Computed properties of Ba4SiBr4 (C2/m)

Ba4SiBr4 was modelled from Ba4SiCl4 (C2/m) by replacing Cl by Br.

Method
The geometry is from PBEsol (VASP, 520 eV cutoff) under symmetry constraints. Single-point runs followed with the hybrid HSE06 (VASP) and r2SCAN (VASP). Values from the machine-learned potential PET-MAD-S 1.6 follow a separate relaxation.

Computing times, on virtual CPUs of a shared Intel Xeon server
Method | k-points | One run
PBEsol (VASP) | 5×5×5 | 4.7 min on 6 CPUs
r2SCAN (VASP) | 5×5×5 | 16 min on 4 CPUs
HSE06 (VASP) | 3×3×3 | 7.7 min on 16 CPUs
PET-MAD-S 1.6 | n/a | under 1 s on 1 CPU
One run is the wall time to compute the 9-atom cell from scratch, at fixed geometry with those k-points, plus any analysis of its bands, orbitals and charges, which differs between methods.

The formation energy's elemental references include the Br2 molecule.

Structure
data_Ba4SiBr4
_symmetry_space_group_name_H-M 'C2/m'
_symmetry_Int_Tables_number 12
_cell_length_a 15.942
_cell_length_b 4.752
_cell_length_c 11.597
_cell_angle_alpha 90
_cell_angle_beta 120.73
_cell_angle_gamma 90
loop_
_atom_site_label
_atom_site_fract_x
_atom_site_fract_y
_atom_site_fract_z
Si1 0 0 0
Br1 0.7956 0 0.1837
Br2 0.3733 0 0.6023
Ba1 0.1986 0 0.2782
Ba2 0.4205 0 0.1073

Stability
At 0 K, PET-MAD-S 1.6 finds no imaginary vibration in a supercell of 36 atoms.

Properties
Property | Method and value
Band gap (eV) | PBEsol gives 0.26, HSE06 gives 0.79, r2SCAN gives 0.47
Formation energy (eV/atom) | PBEsol gives −1.716, PET-MAD-S 1.6 gives −1.964
Volume per atom (Å³) | PBEsol gives 41.96, PET-MAD-S 1.6 gives 43.86
Bulk modulus (GPa) | PET-MAD-S 1.6 gives 15